Relaxed structures: HfNbAg

Films of HfNbAg were cut with (001) or (100) faces. Each has the bulk's composition, and bare surfaces. The in-plane lattice was held at the bulk's, and all atoms relaxed.

HfNbAg (P4/nmm), relaxed in PBEsol (our DFT code):
{"group": "P4/nmm", "origin": 2, "cell": {"a": 3.381, "c": 9.622}, "sites": [["Ag", "2c", 0.25, 0.25, 0.0772], ["Hf", "2c", 0.25, 0.25, 0.7539], ["Nb", "2c", 0.25, 0.25, 0.4227]]}

HfNbAg (P4/nmm), relaxed in GAM (VASP):
{"group": "P4/nmm", "origin": 2, "cell": {"a": 3.427, "c": 9.99}, "sites": [["Ag", "2c", 0.25, 0.25, 0.0789], ["Hf", "2c", 0.25, 0.25, 0.7475], ["Nb", "2c", 0.25, 0.25, 0.4237]]}

HfNbAg (P4/nmm), relaxed in r2SCAN+D3(BJ)-ATM+SOC (our DFT code):
{"group": "P4/nmm", "origin": 2, "cell": {"a": 3.397, "c": 9.682}, "sites": [["Ag", "2c", 0.25, 0.25, 0.0772], ["Hf", "2c", 0.25, 0.25, 0.7541], ["Nb", "2c", 0.25, 0.25, 0.4226]]}

The (001) surface of HfNbAg (P4/nmm), 9.6 Å film, relaxed in r2SCAN (our DFT code):
6
Lattice="3.41 0 0 0 3.41 0 0 0 21.1339" pbc="T T F"
Nb 1.705 0 6.568
Hf 0 1.705 8.179
Ag 1.705 0 9.825
Ag 0 1.705 11.309
Hf 1.705 0 12.955
Nb 0 1.705 14.565

The (001) surface of HfNbAg (P4/nmm), 9.6 Å film, relaxed in PBEsol (our DFT code):
6
Lattice="3.3809 0 0 0 3.3809 0 0 0 21.1339" pbc="T T F"
Nb 1.69 0 6.609
Hf 0 1.69 8.205
Ag 1.69 0 9.833
Ag 0 1.69 11.301
Hf 1.69 0 12.929
Nb 0 1.69 14.525

The (001) surface of HfNbAg (P4/nmm), 9.6 Å film, relaxed in GAM (VASP):
6
Lattice="3.4266 0 0 0 3.4266 0 0 0 21.1339" pbc="T T F"
Nb 1.713 0 6.398
Hf 0 1.713 8.068
Ag 1.713 0 9.785
Ag 0 1.713 11.349
Hf 1.713 0 13.066
Nb 0 1.713 14.736

The (001) surface of HfNbAg (P4/nmm), 9.6 Å film, relaxed in r2SCAN+D3(BJ)-ATM+SOC (our DFT code):
6
Lattice="3.3976 0 0 0 3.3976 0 0 0 21.1339" pbc="T T F"
Nb 1.699 0 6.574
Hf 0 1.699 8.192
Ag 1.699 0 9.829
Ag 0 1.699 11.305
Hf 1.699 0 12.942
Nb 0 1.699 14.56

The (100) surface of HfNbAg (P4/nmm), 8.5 Å film, relaxed in r2SCAN (our DFT code):
15
Lattice="3.41 0 0 0 9.7197 0 0 0 19.762" pbc="T T F"
Ag 0 0.817 6.396
Hf 0 7.206 6.619
Nb 0 4.145 6.714
Ag 1.705 9.011 8.05
Hf 1.705 2.361 8.153
Nb 1.705 5.619 8.189
Ag 0 0.718 9.881
Nb 0 4.041 9.881
Hf 0 7.428 9.881
Hf 1.705 2.361 11.609
Nb 1.705 5.619 11.573
Ag 1.705 9.011 11.712
Nb 0 4.145 13.048
Hf 0 7.206 13.143
Ag 0 0.817 13.366

The (100) surface of HfNbAg (P4/nmm), 8.5 Å film, relaxed in PBEsol (our DFT code):
15
Lattice="3.3809 0 0 0 9.6218 0 0 0 19.762" pbc="T T F"
Ag 0 0.806 6.422
Hf 0 7.14 6.634
Nb 0 4.102 6.741
Ag 1.69 8.92 8.072
Hf 1.69 2.327 8.163
Nb 1.69 5.564 8.203
Ag 0 0.715 9.881
Nb 0 4.008 9.881
Hf 0 7.356 9.881
Hf 1.69 2.327 11.599
Nb 1.69 5.564 11.559
Ag 1.69 8.92 11.69
Nb 0 4.102 13.021
Hf 0 7.14 13.128
Ag 0 0.806 13.34

The (100) surface of HfNbAg (P4/nmm), 8.5 Å film, relaxed in GAM (VASP):
15
Lattice="3.4266 0 0 0 9.99 0 0 0 19.762" pbc="T T F"
Ag 0 0.99 6.231
Hf 0 7.258 6.581
Nb 0 4.249 6.659
Ag 1.713 9.256 7.968
Hf 1.713 2.492 8.181
Nb 1.713 5.744 8.219
Ag 0 0.715 9.881
Nb 0 4.179 9.881
Hf 0 7.595 9.881
Nb 1.713 5.744 11.542
Hf 1.713 2.492 11.581
Ag 1.713 9.256 11.794
Nb 0 4.249 13.103
Hf 0 7.258 13.181
Ag 0 0.99 13.531

The (100) surface of HfNbAg (P4/nmm), 8.5 Å film, relaxed in r2SCAN+D3(BJ)-ATM+SOC (our DFT code):
15
Lattice="3.3976 0 0 0 9.6815 0 0 0 19.762" pbc="T T F"
Ag 0 0.806 6.404
Hf 0 7.19 6.616
Nb 0 4.127 6.716
Ag 1.699 8.974 8.062
Hf 1.699 2.346 8.157
Nb 1.699 5.601 8.191
Ag 0 0.717 9.881
Nb 0 4.027 9.881
Hf 0 7.397 9.881
Hf 1.699 2.346 11.605
Nb 1.699 5.601 11.571
Ag 1.699 8.974 11.7
Nb 0 4.127 13.046
Hf 0 7.19 13.146
Ag 0 0.806 13.358
